Relaxed structures: LaCuO2

In LaCuO2, one Cu atom in 8 was replaced by Al, Ga or As. All runs used one cell of 32 atoms, in which the atoms and the lattice relaxed.

LaCuO2 (R-3m), relaxed in B3LYP:
{"group": "R-3m", "cell": {"a": 3.876, "c": 17.196}, "sites": [["Cu", "3b", 0, 0, 0.5], ["La", "3a", 0, 0, 0], ["O", "6c", 0, 0, 0.3941]]}

Al substituting for Cu in LaCuO2 (R-3m), 1 in 8, relaxed in r2SCAN:
32
Lattice="7.718 -0.0156 -0.0014 -3.8455 -6.6576 0.0008 -0.007 4.4437 -11.1453" pbc="T T T"
La 3.833 -2.226 -11.104
La 5.769 1.124 -11.094
O -0.028 -0.051 -10.177
O 5.747 3.344 -10.167
O 1.95 3.381 -10.181
O 3.872 -0.017 -10.129
Cu -1.873 -3.298 -8.381
Cu 1.862 -3.291 -8.376
Cu 0.001 -0.059 -8.379
Cu 3.842 0 -8.336
O -1.896 -3.339 -6.582
O 1.879 -3.301 -6.586
O 0.025 -0.018 -6.58
O 3.818 0.015 -6.548
La 7.659 2.238 -5.694
La 0.02 -4.446 -5.514
La 1.94 -1.121 -5.51
La 5.763 -1.106 -5.518
O 3.839 -2.225 -4.574
O 5.768 1.121 -4.575
O -0.022 -2.207 -4.518
O 2.018 1.058 -4.314
Cu 2.714 -5.261 -2.82
Al -2.583 -5.168 -2.807
Cu 3.988 -3.036 -2.818
Cu -0.051 -2.19 -2.74
O -1.888 -5.565 -1.263
O 1.952 -5.552 -1.06
O 3.867 -2.249 -1.055
O -0.015 -2.215 -0.959
La 3.878 -0.019 -0.204
La 1.946 -3.344 -0.011

Al substituting for Cu in LaCuO2 (R-3m), 1 in 8, relaxed in PBEsol:
32
Lattice="7.6599 -0.0184 -0.0014 -3.814 -6.6064 0.0002 -0.0086 4.4096 -11.0623" pbc="T T T"
La 3.809 -2.211 -11.023
La 5.727 1.111 -11.024
O -0.024 -0.047 -10.109
O 3.843 -0.015 -10.063
O 1.937 3.349 -10.109
O 5.706 3.313 -10.097
Cu -1.856 -3.276 -8.317
Cu 1.853 -3.273 -8.314
Cu 0.001 -0.057 -8.317
Cu 3.816 0 -8.277
O -1.881 -3.313 -6.525
O 1.87 -3.283 -6.53
O 0.021 -0.019 -6.525
O 3.794 0.011 -6.495
La 7.604 2.215 -5.639
La 0.021 -4.414 -5.477
La 1.925 -1.115 -5.478
La 5.722 -1.102 -5.482
O -0.021 -2.191 -4.497
O 3.809 -2.211 -4.544
O 5.726 1.109 -4.543
O 2.004 1.044 -4.302
Cu 2.667 -5.236 -2.797
Al -2.565 -5.124 -2.785
Cu 3.962 -2.994 -2.797
Cu -0.065 -2.167 -2.723
O -1.868 -5.528 -1.234
O 1.944 -5.512 -1.043
O 3.838 -2.231 -1.044
O -0.011 -2.195 -0.948
La 3.851 -0.021 -0.181
La 1.934 -3.319 -0.013

Al substituting for Cu in LaCuO2 (R-3m), 1 in 8, relaxed in r2SCAN+D4:
32
Lattice="7.6947 -0.0174 -0.0006 -3.8323 -6.6393 -0.0002 -0.0091 4.4312 -11.1254" pbc="T T T"
La 3.824 -2.222 -11.077
La 5.751 1.118 -11.079
O -0.03 -0.052 -10.162
O 1.947 3.37 -10.161
O 3.86 -0.016 -10.111
O 5.726 3.331 -10.148
Cu -1.864 -3.29 -8.365
Cu 1.853 -3.284 -8.362
Cu 0 -0.06 -8.366
Cu 3.831 0.001 -8.321
O -1.89 -3.331 -6.569
O 1.873 -3.295 -6.574
O 0.022 -0.017 -6.57
O 3.806 0.016 -6.537
La 7.635 2.23 -5.683
La 0.019 -4.435 -5.501
La 1.933 -1.119 -5.501
La 5.744 -1.104 -5.508
O 3.825 -2.217 -4.565
O 5.75 1.115 -4.564
O -0.023 -2.201 -4.51
O 2.013 1.049 -4.305
Cu 2.694 -5.253 -2.814
Al -2.574 -5.151 -2.803
Cu 3.983 -3.031 -2.815
Cu -0.053 -2.185 -2.734
O -1.883 -5.554 -1.26
O 1.954 -5.537 -1.057
O 3.854 -2.241 -1.058
O -0.012 -2.206 -0.956
La 3.867 -0.021 -0.208
La 1.941 -3.334 -0.011

Ga substituting for Cu in LaCuO2 (R-3m), 1 in 8, relaxed in r2SCAN:
32
Lattice="7.7055 -0.005 -0.0046 -3.8484 -6.6619 -0.0003 0.0038 4.4385 -11.1897" pbc="T T T"
La 1.938 1.097 -11.166
La 3.841 -2.23 -11.093
La 5.775 1.114 -11.082
O -0.003 -0.09 -10.21
O 1.993 3.374 -10.215
O 5.717 3.362 -10.176
O 3.857 -0.012 -10.124
Cu -1.835 -3.321 -8.417
Cu 1.837 -3.279 -8.38
Cu 0.037 -0.09 -8.413
Cu 3.816 0.01 -8.334
O -1.875 -3.365 -6.622
O 1.873 -3.301 -6.585
O 0.054 -0.032 -6.617
O 3.797 0.023 -6.548
La 7.674 2.23 -5.713
La 5.775 -1.114 -5.618
La 0.001 -4.453 -5.483
La 1.932 -1.11 -5.477
O 3.876 -2.244 -4.632
O 5.799 1.095 -4.636
O -0.047 -2.198 -4.505
O 1.992 1.073 -4.355
Cu 2.396 -5.455 -2.834
Ga -2.81 -5.049 -2.8
Cu 3.993 -2.668 -2.831
Cu -0.077 -2.18 -2.718
O -1.955 -5.529 -1.188
O 1.985 -5.538 -1.023
O 3.868 -2.292 -1.02
O -0.024 -2.213 -0.929
La 3.856 -0.007 -0.234

Ga substituting for Cu in LaCuO2 (R-3m), 1 in 8, relaxed in PBEsol:
32
Lattice="7.652 -0.0107 -0.0014 -3.8167 -6.6083 0.0003 -0.0041 4.4084 -11.1071" pbc="T T T"
La 1.919 1.091 -11.074
La 3.813 -2.211 -11.022
La 5.729 1.103 -11.012
O -0.012 -0.08 -10.135
O 3.828 -0.012 -10.059
O 5.677 3.332 -10.112
O 1.966 3.351 -10.139
Cu -1.829 -3.28 -8.347
Cu 1.826 -3.254 -8.322
Cu 0.021 -0.088 -8.344
Cu 3.794 0.005 -8.275
O -1.871 -3.322 -6.558
O 0.035 -0.028 -6.554
O 1.863 -3.277 -6.534
O 3.778 0.017 -6.495
La 7.614 2.211 -5.655
La 0.001 -4.413 -5.461
La 1.914 -1.102 -5.455
La 5.727 -1.105 -5.549
O 3.83 -2.222 -4.586
O 5.744 1.097 -4.59
O -0.043 -2.181 -4.482
O 1.981 1.061 -4.351
Cu 2.428 -5.361 -2.806
Ga -2.769 -5.015 -2.779
Cu 3.946 -2.723 -2.803
Cu -0.079 -2.161 -2.702
O -1.92 -5.498 -1.163
O 1.97 -5.493 -1.009
O 3.836 -2.273 -1.006
O -0.017 -2.199 -0.92
La 3.833 -0.013 -0.208

Ga substituting for Cu in LaCuO2 (R-3m), 1 in 8, relaxed in r2SCAN+D4:
32
Lattice="7.6819 -0.0041 -0.0081 -3.8374 -6.6429 0 0.0094 4.4232 -11.1679" pbc="T T T"
La 1.935 1.093 -11.159
La 3.833 -2.224 -11.063
La 5.761 1.11 -11.053
O 0.007 -0.094 -10.196
O 1.998 3.359 -10.2
O 5.698 3.354 -10.154
O 3.841 -0.008 -10.104
Cu 1.827 -3.267 -8.359
Cu 0.054 -0.095 -8.402
Cu 2.021 3.32 -8.406
Cu 3.794 0.018 -8.318
O -1.861 -3.366 -6.613
O 1.868 -3.292 -6.567
O 0.067 -0.033 -6.609
O 3.781 0.027 -6.535
La 7.658 2.221 -5.707
La -1.92 -1.109 -5.622
La 0.005 -4.442 -5.46
La 1.931 -1.108 -5.455
O 3.876 -2.237 -4.631
O 5.789 1.082 -4.635
O -0.052 -2.188 -4.495
O 1.993 1.066 -4.336
Cu 2.385 -5.451 -2.835
Ga -2.806 -5.033 -2.791
Cu 3.99 -2.655 -2.832
Cu -0.088 -2.166 -2.711
O -1.956 -5.51 -1.179
O 1.981 -5.524 -1.027
O 3.86 -2.285 -1.025
O -0.033 -2.201 -0.925
La 3.844 -0.007 -0.248

Ga substituting for Cu in LaCuO2 (R-3m), 1 in 8, relaxed in B3LYP:
32
Lattice="7.7714 -0.0019 -0.004 -3.884 -6.7076 -0.0102 0.0046 4.4519 -11.4168" pbc="T T T"
La 1.952 1.095 -11.414
La 5.836 1.114 -11.356
La 3.865 -2.26 -11.345
O -0.008 -0.05 -10.396
O 3.904 -0.02 -10.36
O 5.806 3.345 -10.367
O 1.971 3.366 -10.392
Cu 1.905 -3.352 -8.555
Cu 0.025 -0.048 -8.573
Cu 1.984 3.333 -8.566
Cu 3.875 -0.006 -8.542
O -1.922 -3.407 -6.753
O 0.044 -0.02 -6.752
O 1.928 -3.357 -6.736
O 3.857 -0.004 -6.729
La 7.739 2.227 -5.767
La -1.938 -1.134 -5.725
La 1.959 -1.131 -5.661
La 0.006 -4.507 -5.63
O 3.908 -2.259 -4.709
O 5.826 1.077 -4.726
O -0.012 -2.23 -4.629
O 2.043 1.05 -4.48
Cu 2.275 -5.568 -2.876
Ga -2.835 -5.26 -2.869
Cu 3.948 -2.392 -2.877
Cu -0.024 -2.196 -2.813
O -1.926 -5.564 -1.204
O 1.959 -5.583 -1.012
O 3.9 -2.271 -1.042
O -0.01 -2.218 -0.994
La 3.886 0.011 -0.133

As substituting for Cu in LaCuO2 (R-3m), 1 in 8, spin-polarized, relaxed in r2SCAN:
{"group": "R-3m", "cell": {"a": 7.71, "c": 34.103}, "sites": [["As", "3a", 0, 0, 0], ["Cu", "3b", 0, 0, 0.5], ["Cu", "9d", 0, 0.5, 0.5], ["Cu", "9e", 0, 0.5, 0], ["La", "6c", 0, 0, 0.2514], ["La", "18h", 0.0023, 0.5011, 0.2484], ["O", "6c", 0, 0, 0.0589], ["O", "6c", 0, 0, 0.4477], ["O", "18h", 0.0043, 0.5022, 0.053], ["O", "18h", 0.0064, 0.5032, 0.4473]]}

As substituting for Cu in LaCuO2 (R-3m), 1 in 8, spin-polarized, relaxed in PBEsol:
{"group": "R-3m", "cell": {"a": 7.652, "c": 33.836}, "sites": [["As", "3a", 0, 0, 0], ["Cu", "3b", 0, 0, 0.5], ["Cu", "9d", 0, 0.5, 0.5], ["Cu", "9e", 0, 0.5, 0], ["La", "6c", 0, 0, 0.2514], ["La", "18h", 0.0023, 0.5011, 0.2484], ["O", "6c", 0, 0, 0.0593], ["O", "6c", 0, 0, 0.4474], ["O", "18h", 0.0043, 0.5022, 0.0532], ["O", "18h", 0.0065, 0.5032, 0.4471]]}

As substituting for Cu in LaCuO2 (R-3m), 1 in 8, spin-polarized, relaxed in r2SCAN+D4:
{"group": "R-3m", "cell": {"a": 7.687, "c": 34.056}, "sites": [["As", "3b", 0, 0, 0.5], ["Cu", "3a", 0, 0, 0], ["Cu", "9d", 0, 0.5, 0.5], ["Cu", "9e", 0, 0.5, 0], ["La", "6c", 0, 0, 0.2485], ["La", "18h", 0.0023, 0.5011, 0.7484], ["O", "6c", 0, 0, 0.0523], ["O", "6c", 0, 0, 0.4411], ["O", "18h", 0.0044, 0.5022, 0.553], ["O", "18h", 0.0065, 0.5033, 0.9473]]}

As substituting for Cu in LaCuO2 (R-3m), 1 in 8, spin-polarized, relaxed in HSE06:
{"group": "R-3m", "cell": {"a": 7.676, "c": 34.38}, "sites": [["As", "3b", 0, 0, 0.5], ["Cu", "3a", 0, 0, 0], ["Cu", "9d", 0, 0.5, 0.5], ["Cu", "9e", 0, 0.5, 0], ["La", "6c", 0, 0, 0.249], ["La", "18h", 0.0024, 0.5012, 0.7486], ["O", "6c", 0, 0, 0.0523], ["O", "6c", 0, 0, 0.4418], ["O", "18h", 0.0036, 0.5018, 0.553], ["O", "18h", 0.0052, 0.5026, 0.9473]]}

As substituting for Cu in LaCuO2 (R-3m), 1 in 8, spin-polarized, relaxed in B3LYP:
{"group": "R-3m", "cell": {"a": 7.757, "c": 34.735}, "sites": [["As", "3a", 0, 0, 0], ["Cu", "3b", 0, 0, 0.5], ["Cu", "9d", 0, 0.5, 0.5], ["Cu", "9e", 0, 0.5, 0], ["La", "6c", 0, 0, 0.251], ["La", "18h", 0.0024, 0.5012, 0.2485], ["O", "6c", 0, 0, 0.0583], ["O", "6c", 0, 0, 0.4478], ["O", "18h", 0.0035, 0.5018, 0.0529], ["O", "18h", 0.0054, 0.5027, 0.4475]]}
